Relaxed structures: CaMnSb2

Biaxial strain was applied to CaMnSb2 in the (001) plane. Positive strain is tensile. The atoms and the rest of the lattice relaxed, so that the only stress is the imposed one.

CaMnSb2 (P4/nmm), spin-polarized, relaxed in r2SCAN (VASP):
{"group": "P4/nmm", "origin": 2, "cell": {"a": 4.335, "c": 11.121}, "sites": [["Ca", "2c", 0.25, 0.25, 0.7247], ["Mn", "2a", 0.25, 0.75, 0], ["Sb", "2b", 0.25, 0.75, 0.5], ["Sb", "2c", 0.25, 0.25, 0.1528]]}

CaMnSb2 (P4/nmm), spin-polarized, relaxed in PBEsol (VASP):
{"group": "P4/nmm", "origin": 2, "cell": {"a": 4.27, "c": 10.531}, "sites": [["Ca", "2c", 0.25, 0.25, 0.7361], ["Mn", "2a", 0.25, 0.75, 0], ["Sb", "2b", 0.25, 0.75, 0.5], ["Sb", "2c", 0.25, 0.25, 0.1519]]}

CaMnSb2 (P4/nmm), -1.5% biaxial strain in the (001) plane, spin-polarized, relaxed in r2SCAN (VASP):
{"group": "P4/nmm", "origin": 2, "cell": {"a": 4.271, "c": 11.241}, "sites": [["Ca", "2c", 0.25, 0.25, 0.7231], ["Mn", "2a", 0.25, 0.75, 0], ["Sb", "2b", 0.25, 0.75, 0.5], ["Sb", "2c", 0.25, 0.25, 0.1534]]}

CaMnSb2 (P4/nmm), -1.5% biaxial strain in the (001) plane, spin-polarized, relaxed in PBEsol (VASP):
{"group": "P4/nmm", "origin": 2, "cell": {"a": 4.207, "c": 10.689}, "sites": [["Ca", "2c", 0.25, 0.25, 0.7339], ["Mn", "2a", 0.25, 0.75, 0], ["Sb", "2b", 0.25, 0.75, 0.5], ["Sb", "2c", 0.25, 0.25, 0.1525]]}

CaMnSb2 (P4/nmm), +1.5% biaxial strain in the (001) plane, spin-polarized, relaxed in r2SCAN (VASP):
{"group": "P4/nmm", "origin": 2, "cell": {"a": 4.402, "c": 11.003}, "sites": [["Ca", "2c", 0.25, 0.25, 0.7264], ["Mn", "2a", 0.25, 0.75, 0], ["Sb", "2b", 0.25, 0.75, 0.5], ["Sb", "2c", 0.25, 0.25, 0.1518]]}

CaMnSb2 (P4/nmm), +1.5% biaxial strain in the (001) plane, spin-polarized, relaxed in PBEsol (VASP):
{"group": "P4/nmm", "origin": 2, "cell": {"a": 4.335, "c": 10.38}, "sites": [["Ca", "2c", 0.25, 0.25, 0.7386], ["Mn", "2a", 0.25, 0.75, 0], ["Sb", "2b", 0.25, 0.75, 0.5], ["Sb", "2c", 0.25, 0.25, 0.151]]}

CaMnSb2 (P4/nmm), +3% biaxial strain in the (001) plane, spin-polarized, relaxed in r2SCAN (VASP):
{"group": "P4/nmm", "origin": 2, "cell": {"a": 4.467, "c": 10.892}, "sites": [["Ca", "2c", 0.25, 0.25, 0.7279], ["Mn", "2a", 0.25, 0.75, 0], ["Sb", "2b", 0.25, 0.75, 0.5], ["Sb", "2c", 0.25, 0.25, 0.1506]]}

CaMnSb2 (P4/nmm), +3% biaxial strain in the (001) plane, spin-polarized, relaxed in PBEsol (VASP):
{"group": "P4/nmm", "origin": 2, "cell": {"a": 4.399, "c": 10.233}, "sites": [["Ca", "2c", 0.25, 0.25, 0.7408], ["Mn", "2a", 0.25, 0.75, 0], ["Sb", "2b", 0.25, 0.75, 0.5], ["Sb", "2c", 0.25, 0.25, 0.1497]]}

CaMnSb2 (P4/nmm), +3% biaxial strain in the (001) plane, other dimensions held, spin-polarized, relaxed in r2SCAN (VASP):
{"group": "P4/nmm", "origin": 2, "cell": {"a": 4.467, "c": 11.125}, "sites": [["Ca", "2c", 0.25, 0.25, 0.7252], ["Mn", "2a", 0.25, 0.75, 0], ["Sb", "2b", 0.25, 0.75, 0.5], ["Sb", "2c", 0.25, 0.25, 0.1492]]}

CaMnSb2 (P4/nmm), +3% biaxial strain in the (001) plane, other dimensions held, spin-polarized, relaxed in PBEsol (VASP):
{"group": "P4/nmm", "origin": 2, "cell": {"a": 4.399, "c": 10.532}, "sites": [["Ca", "2c", 0.25, 0.25, 0.7373], ["Mn", "2a", 0.25, 0.75, 0], ["Sb", "2b", 0.25, 0.75, 0.5], ["Sb", "2c", 0.25, 0.25, 0.1477]]}
